Computed properties of Au2Se3 (Fdd2)

Au2Se3 was modelled from Au2O3 (Fdd2) by replacing O by Se.

How was it computed?
We optimised the atoms and lattice with plane-wave PBE in VASP, keeping the symmetry. For comparison we relaxed it with the machine-learned potential MACE-MPA-0.

Computing times, on virtual CPUs of a shared server
Method | k-points | One run
PBE (VASP) | 5×5×5 | 4 min on 1 CPU
mBJ (VASP) | 5×5×5 | 1.9 min on 6 CPUs
MACE-MPA-0 | n/a | under 1 s on 1 CPU
One run is the wall time to compute the 10-atom cell from scratch, at fixed geometry with those k-points, plus any analysis of its bands, orbitals and charges, which differs between methods.

Where are the atoms?
data_Au2Se3
_symmetry_space_group_name_H-M 'Fdd2'
_symmetry_Int_Tables_number 43
_cell_length_a 12.039
_cell_length_b 14.855
_cell_length_c 5.473
_cell_angle_alpha 90
_cell_angle_beta 90
_cell_angle_gamma 90
loop_
_atom_site_label
_atom_site_fract_x
_atom_site_fract_y
_atom_site_fract_z
Se1 0 0 0.4194
Se2 0.2441 0.0846 0.1369
Au1 0.1334 0.0461 0.7499

Au has 4 Se at 2.51 to 2.57 Å.

What does the calculation predict?
Property | Method and value
Formation energy (eV/atom) | PBE gives −0.006, MACE-MPA-0 gives −0.001
Volume per atom (Å³) | PBE gives 24.47, MACE-MPA-0 gives 25.91
Bulk modulus (GPa) | PBE gives 34, MACE-MPA-0 gives 32
Highest TO phonon at Γ (cm⁻¹) | PBE gives 215, MACE-MPA-0 gives 204

It has no band gap in PBE. Local-orbital RPBE in the program SIESTA disagrees on the formation energy, giving 0.127 eV/atom.

What is known of its stability?
At 0 K, PBE finds no imaginary vibration at the zone centre.